Orthorhombic Sr2InGaO5 from first principles

Sr2InGaO5 was modelled from Ba2InGaO5 (Ima2) by replacing Ba by Sr.

PBEsol: plane-wave DFT (VASP), gave the structure
HSE06: hybrid DFT (VASP), at the PBEsol geometry
MACE-MPA-0: machine-learned potential, relaxed for itself

Computing times, on virtual CPUs of a shared Intel Xeon server
Method | k-points | One run
PBEsol (VASP) | 4×4×4 | 2.5 min on 4 CPUs
r2SCAN (VASP) | 4×4×4 | 4 min on 4 CPUs
rMS-RPBEl (VASP) | 4×4×4 | 4 min on 4 CPUs
B3LYP (VASP) | 2×2×2 | 3.3 min on 16 CPUs
HSE06 (VASP) | 2×2×2 | 5.2 min on 16 CPUs
MACE-MPA-0 | n/a | under 1 s on 1 CPU
One run is the wall time to compute the 18-atom cell from scratch, at fixed geometry with those k-points, plus any analysis of its bands, orbitals and charges, which differs between methods.

The crystal is orthorhombic (Ima2). Its primitive cell in POSCAR format:
Sr2InGaO5
1.0
0 0 5.7419
0 6.0291 0
-7.5513 3.0145 2.871
O Ga In Sr
10 2 2 4
Direct
0.9054 0.9072 0.5
0.4054 0.0928 0.5
0.7647 0.7597 0.9684
0.7331 0.2403 0.0316
0.2331 0.2282 0.0316
0.2647 0.7718 0.9684
0.6875 0.2232 0.7051
0.3926 0.7768 0.2949
0.8926 0.4283 0.2949
0.1875 0.5717 0.7051
0.2282 0.8242 0.5
0.7282 0.1758 0.5
0.5043 0 0
0.0043 0.5 0
0.1079 0.1369 0.7743
0.8822 0.8631 0.2257
0.3822 0.4113 0.2257
0.6079 0.5887 0.7743

Sr has 7 O at 2.48 to 2.78 Å; In has 6 O at 2.09 to 2.28 Å; Ga has 4 O at 1.83 to 1.92 Å.

Band gap (eV): PBEsol gives 1.56, HSE06 gives 3.06
Formation energy (eV/atom): PBEsol gives −2.345, MACE-MPA-0 gives −2.398
Volume per atom (Å³): PBEsol gives 14.52, MACE-MPA-0 gives 15.12
Harmonic-mean electron mass (m_e): PBEsol gives 0.288

In PBEsol the gap is direct; the valence edge is mainly O p; the conduction edge is mainly In s and O s.

At 0 K, MACE-MPA-0 finds it unstable, with imaginary vibration at the zone centre (down to 56i cm⁻¹).